Computed properties of Mg2Y6C (C2/m)

The starting structure is a calculated one from the Alexandria database (agm005777295).

VASP relaxed the cell in PBEsol, with PBE PAW potentials (C, Mg, Y_sv), a 520 eV cutoff, Gaussian smearing of 0.1 eV. That geometry also served for r2SCAN (VASP), OFR2 (VASP) and v2-sregTM (VASP).

Computing times, on virtual CPUs of a shared Intel Xeon server
Method | k-points | One run
PBEsol (VASP) | 6×6×6 | 3.8 min on 6 CPUs
r2SCAN (VASP) | 6×6×6 | 2.6 min on 8 CPUs
OFR2 (VASP) | 6×6×6 | 2.5 min on 8 CPUs
v2-sregTM (VASP) | 6×6×6 | 86 s on 12 CPUs
One run is the wall time to compute the 9-atom cell from scratch, at fixed geometry with those k-points, plus any analysis of its bands, orbitals and charges, which differs between methods.

The formation energy's elemental references include diamond-cubic C. OFR2 is an orbital-free form of r2SCAN, made for metals, which takes the density's Laplacian in place of the kinetic energy density. v2-sregTM is a simplified and regularised form of Tao and Mo's meta-GGA. The density of states is a broadened average over interpolated bands, and can be 20% or more from the value at the Fermi level itself.

The crystal is monoclinic (C2/m). Its primitive cell in fractional coordinates:
a, b, c = 6.959, 6.959, 6.968 Å; α, β, γ = 120.01°, 120.01°, 60.26°
C 0 0 0
Mg 0.2506 0.2506 0.7515
Mg 0.7494 0.7494 0.2485
Y 0.244 0.244 0.2835
Y 0.756 0.756 0.7165
Y 0.7757 0.2636 0.7763
Y 0.2243 0.7364 0.2237
Y 0.7364 0.2243 0.2237
Y 0.2636 0.7757 0.7763

The machine-learned potential PET-MAD-S 1.6 relaxes the crystal into a higher symmetry, or very nearly so.

Property | Method and value
Formation energy (eV/atom) | PBEsol gives −0.149
Volume per atom (Å³) | PBEsol gives 26.56
Density of states at E_F (states/eV per atom) | PBEsol gives 1.04, r2SCAN gives 0.67, OFR2 gives 0.85, v2-sregTM gives 0.86

It has no band gap in PBEsol, and the states at the Fermi level are mainly Y d.